Relaxed structures: CuP2

In CuP2, one Cu atom in 8 was replaced by Zn or Ag. All runs used one cell of 24 atoms, in which the atoms and the lattice relaxed.

Zn substituting for Cu in CuP2 (P21/c), 1 in 8, relaxed in PBE (CP2K):
24
Lattice="2.9058 0.0261 -6.9713 5.8383 -4.8416 0.0311 -5.9096 -4.9275 -0.0251" pbc="T T T"
P -0.829 -6.719 -6.43
P 4.979 -6.703 -6.378
Zn 1.732 -4.679 -6.415
Cu 7.642 -4.665 -6.397
P 3.697 -8.371 -5.58
P 3.788 -3.436 -5.577
P 6.424 -5.925 -4.859
P 0.548 -5.999 -4.82
Cu 2.509 -7.136 -3.996
P -0.736 -4.307 -4.044
P 5.138 -4.3 -4.025
Cu 2.519 -2.223 -4.042
P -2.296 -5.477 -2.963
Cu 0.321 -7.599 -2.925
P 3.565 -5.417 -2.91
Cu 0.346 -2.629 -2.942
P -3.595 -3.854 -2.133
P 2.267 -3.781 -2.083
P -0.891 -6.309 -1.432
P -0.84 -1.347 -1.392
Cu -4.805 -5.067 -0.558
P -2.218 -2.953 -0.632
Cu 1.048 -5.02 -0.509
P 3.7 -3 -0.542

Ag substituting for Cu in CuP2 (P21/c), 1 in 8, relaxed in PBE (CP2K):
24
Lattice="2.9413 0.0192 -7.037 5.8464 -4.8391 -0.0004 -5.9173 -4.9254 -0.0032" pbc="T T T"
P -0.816 -6.753 -6.456
P 5.027 -6.7 -6.486
Cu 7.678 -4.656 -6.499
Ag 1.81 -4.737 -6.34
P 3.736 -8.361 -5.648
P 3.855 -3.449 -5.616
P 6.451 -5.935 -4.955
P 0.455 -6.058 -4.793
Cu 2.533 -7.061 -4.12
P -0.753 -4.317 -4.071
P 5.192 -4.307 -4.085
Cu 2.547 -2.223 -4.088
Cu 0.348 -7.582 -2.983
P -2.315 -5.455 -2.959
P 3.599 -5.402 -2.972
Cu 0.354 -2.634 -2.975
P -3.6 -3.836 -2.094
P 2.313 -3.765 -2.124
P -0.883 -6.312 -1.474
P -0.871 -1.36 -1.426
Cu 1.096 -5.026 -0.604
P -2.213 -2.966 -0.611
P 3.713 -2.965 -0.582
Cu -4.813 -5.082 -0.527
